Relaxed structures: Sr2MnO4

Biaxial strain was applied to Sr2MnO4 in the (100) plane. Positive strain is tensile. The atoms and the rest of the lattice relaxed, so that the only stress is the imposed one.

Sr2MnO4 (I4/mmm), spin-polarized, not the ground state, relaxed in PBEsol:
{"group": "I4/mmm", "cell": {"a": 3.776, "c": 12.347}, "sites": [["Mn", "2a", 0, 0, 0], ["O", "4c", 0, 0.5, 0], ["O", "4e", 0, 0, 0.1555], ["Sr", "4e", 0, 0, 0.3563]]}

Sr2MnO4 (I4/mmm), spin-polarized, not the ground state, relaxed in HSE06:
{"group": "I4/mmm", "cell": {"a": 3.785, "c": 12.435}, "sites": [["Mn", "2a", 0, 0, 0], ["O", "4c", 0, 0.5, 0], ["O", "4e", 0, 0, 0.1542], ["Sr", "4e", 0, 0, 0.3561]]}

Sr2MnO4 (I4/mmm), -1.2% biaxial strain in the (100) plane, spin-polarized, not the ground state, relaxed in r2SCAN:
{"group": "Immm", "cell": {"a": 3.75, "b": 3.821, "c": 12.306}, "sites": [["Mn", "2a", 0, 0, 0], ["O", "2b", 0, 0.5, 0.5], ["O", "2d", 0, 0.5, 0], ["O", "4i", 0, 0, 0.1557], ["Sr", "4i", 0, 0, 0.3557]]}

Sr2MnO4 (I4/mmm), -1.2% biaxial strain in the (100) plane, spin-polarized, not the ground state, relaxed in PBEsol:
{"group": "Immm", "cell": {"a": 3.731, "b": 3.804, "c": 12.199}, "sites": [["Mn", "2a", 0, 0, 0], ["O", "2b", 0, 0.5, 0.5], ["O", "2d", 0, 0.5, 0], ["O", "4i", 0, 0, 0.1564], ["Sr", "4i", 0, 0, 0.356]]}

Sr2MnO4 (I4/mmm), -1.2% biaxial strain in the (100) plane, spin-polarized, not the ground state, relaxed in HSE06:
{"group": "Immm", "cell": {"a": 3.74, "b": 3.81, "c": 12.286}, "sites": [["Mn", "2a", 0, 0, 0], ["O", "2b", 0, 0.5, 0.5], ["O", "2d", 0, 0.5, 0], ["O", "4i", 0, 0, 0.1551], ["Sr", "4i", 0, 0, 0.3557]]}

Sr2MnO4 (I4/mmm), +1.2% biaxial strain in the (100) plane, spin-polarized, not the ground state, relaxed in r2SCAN:
{"group": "Immm", "cell": {"a": 3.772, "b": 3.841, "c": 12.605}, "sites": [["Mn", "2a", 0, 0, 0], ["O", "2b", 0, 0.5, 0.5], ["O", "2d", 0, 0.5, 0], ["O", "4i", 0, 0, 0.1539], ["Sr", "4i", 0, 0, 0.3565]]}

Sr2MnO4 (I4/mmm), +1.2% biaxial strain in the (100) plane, spin-polarized, not the ground state, relaxed in PBEsol:
{"group": "Immm", "cell": {"a": 3.751, "b": 3.821, "c": 12.495}, "sites": [["Mn", "2a", 0, 0, 0], ["O", "2b", 0, 0.5, 0.5], ["O", "2d", 0, 0.5, 0], ["O", "4i", 0, 0, 0.1546], ["Sr", "4i", 0, 0, 0.3567]]}

Sr2MnO4 (I4/mmm), +1.2% biaxial strain in the (100) plane, spin-polarized, not the ground state, relaxed in HSE06:
{"group": "Immm", "cell": {"a": 3.763, "b": 3.831, "c": 12.585}, "sites": [["Mn", "2a", 0, 0, 0], ["O", "2b", 0, 0.5, 0.5], ["O", "2d", 0, 0.5, 0], ["O", "4i", 0, 0, 0.1532], ["Sr", "4i", 0, 0, 0.3567]]}

Sr2MnO4 (I4/mmm), +2.4% biaxial strain in the (100) plane, spin-polarized, not the ground state, relaxed in r2SCAN:
{"group": "Immm", "cell": {"a": 3.751, "b": 3.886, "c": 12.755}, "sites": [["Mn", "2a", 0, 0, 0], ["O", "2b", 0, 0.5, 0.5], ["O", "2d", 0, 0.5, 0], ["O", "4i", 0, 0, 0.1529], ["Sr", "4i", 0, 0, 0.3572]]}

Sr2MnO4 (I4/mmm), +2.4% biaxial strain in the (100) plane, spin-polarized, not the ground state, relaxed in PBEsol:
{"group": "Immm", "cell": {"a": 3.729, "b": 3.867, "c": 12.643}, "sites": [["Mn", "2a", 0, 0, 0], ["O", "2b", 0, 0.5, 0.5], ["O", "2d", 0, 0.5, 0], ["O", "4i", 0, 0, 0.1535], ["Sr", "4i", 0, 0, 0.3573]]}

Sr2MnO4 (I4/mmm), +2.4% biaxial strain in the (100) plane, spin-polarized, not the ground state, relaxed in HSE06:
{"group": "Immm", "cell": {"a": 3.743, "b": 3.876, "c": 12.734}, "sites": [["Mn", "2a", 0, 0, 0], ["O", "2b", 0, 0.5, 0.5], ["O", "2d", 0, 0.5, 0], ["O", "4i", 0, 0, 0.152], ["Sr", "4i", 0, 0, 0.3575]]}

Sr2MnO4 (I4/mmm), +2.4% biaxial strain in the (100) plane, other dimensions held, spin-polarized, not the ground state, relaxed in r2SCAN:
{"group": "Immm", "cell": {"a": 3.795, "b": 3.886, "c": 12.755}, "sites": [["Mn", "2a", 0, 0, 0], ["O", "2b", 0, 0.5, 0.5], ["O", "2d", 0, 0.5, 0], ["O", "4i", 0, 0, 0.1526], ["Sr", "4i", 0, 0, 0.3576]]}

Sr2MnO4 (I4/mmm), +2.4% biaxial strain in the (100) plane, other dimensions held, spin-polarized, not the ground state, relaxed in PBEsol:
{"group": "Immm", "cell": {"a": 3.776, "b": 3.867, "c": 12.643}, "sites": [["Mn", "2a", 0, 0, 0], ["O", "2b", 0, 0.5, 0.5], ["O", "2d", 0, 0.5, 0], ["O", "4i", 0, 0, 0.1533], ["Sr", "4i", 0, 0, 0.3577]]}

Sr2MnO4 (I4/mmm), +2.4% biaxial strain in the (100) plane, other dimensions held, spin-polarized, not the ground state, relaxed in HSE06:
{"group": "Immm", "cell": {"a": 3.785, "b": 3.876, "c": 12.734}, "sites": [["Mn", "2a", 0, 0, 0], ["O", "2b", 0, 0.5, 0.5], ["O", "2d", 0, 0.5, 0], ["O", "4i", 0, 0, 0.1518], ["Sr", "4i", 0, 0, 0.3578]]}
